Relaxed structures: CsCaBr3

In CsCaBr3, a fraction x of the Br atoms was replaced by Cl. Every composition used one cell of 10 atoms with 6 of these sites, and the atoms and the lattice relaxed.

CsCaBr3 (Pm-3m), relaxed in LDA (CP2K):
{"group": "Pm-3m", "cell": {"a": 5.549}, "sites": [["Br", "3c", 0, 0.5, 0.5], ["Ca", "1b", 0.5, 0.5, 0.5], ["Cs", "1a", 0, 0, 0]]}

CsCaBrCl2 (P4/mmm), relaxed in PBE (VASP):
{"group": "P4/mmm", "cell": {"a": 5.458, "c": 5.805}, "sites": [["Br", "1c", 0.5, 0.5, 0], ["Ca", "1d", 0.5, 0.5, 0.5], ["Cl", "2e", 0, 0.5, 0.5], ["Cs", "1a", 0, 0, 0]]}

CsCaBrCl2 (P4/mmm), relaxed in LDA (CP2K):
{"group": "P4/mmm", "cell": {"a": 5.265, "c": 5.565}, "sites": [["Br", "1c", 0.5, 0.5, 0], ["Ca", "1d", 0.5, 0.5, 0.5], ["Cl", "2e", 0, 0.5, 0.5], ["Cs", "1a", 0, 0, 0]]}

CsCaCl3 (Pm-3m), relaxed in PBE (VASP):
{"group": "Pm-3m", "cell": {"a": 5.465}, "sites": [["Ca", "1b", 0.5, 0.5, 0.5], ["Cl", "3c", 0, 0.5, 0.5], ["Cs", "1a", 0, 0, 0]]}

CsCaCl3 (Pm-3m), relaxed in LDA (CP2K):
{"group": "Pm-3m", "cell": {"a": 5.264}, "sites": [["Ca", "1b", 0.5, 0.5, 0.5], ["Cl", "3c", 0, 0.5, 0.5], ["Cs", "1a", 0, 0, 0]]}
